Computed properties of Cu3Ni3SeS5 (P3m1)

Cu3Ni3SeS5 was modelled from CuNiS2 (P3m1; itself made from CuS by substitution) by replacing 16.7% of the S by Se in an ordered pattern.

The geometry is from PBEsol (420 eV cutoff) under symmetry constraints. Values from r2SCAN follow a separate relaxation.

Computing times, on virtual CPUs of a shared Intel Xeon (Granite Rapids) server
Method | k-points | One run
PBEsol | 11×11×2 | 2.3 min on 1 CPU
r2SCAN | 11×11×2 | 67 s on 1 CPU
One run is the wall time to compute the 12-atom cell from scratch, at fixed geometry with those k-points, plus any analysis of its bands, orbitals and charges, which differs between methods.

The density of states is a broadened average over interpolated bands, and can be 20% or more from the value at the Fermi level itself. The properties listed below are for a state with no moment on Ni. The formation energy's elemental references include the S8 molecule.

The crystal is trigonal (P3m1). Its primitive cell in POSCAR format:
Cu3Ni3SeS5
1.0
3.6163 0 0
-1.8081 -3.1318 0
0 0 -16.6315
Se S Ni Cu
1 5 3 3
Direct
0 0 0.5619
0 0 0.0701
0 0 0.4265
0 0 0.9402
0.3333 0.6667 0.2479
0.6667 0.3333 0.752
0.3333 0.6667 0.1141
0.3333 0.6667 0.7882
0.6667 0.3333 0.2045
0.6667 0.3333 0.62
0.3333 0.6667 0.3827
0.6667 0.3333 0.8919

Its PBEsol energy of mixing from CuNiS2 and CuNiSe2 in the P3m1 structure is +15 meV/atom.

Property | Method and value
Formation energy (eV/atom) | PBEsol gives −0.240, r2SCAN gives −0.260
Volume per atom (Å³) | PBEsol gives 15.70, r2SCAN gives 16.11
Density of states within 0.4 eV of E_F (states/eV per atom) | PBEsol gives 0.54, r2SCAN gives 0.52

It has no band gap in PBEsol. The machine-learned potential SevenNet-l3i5 has no result, as it relaxes the crystal to another structure.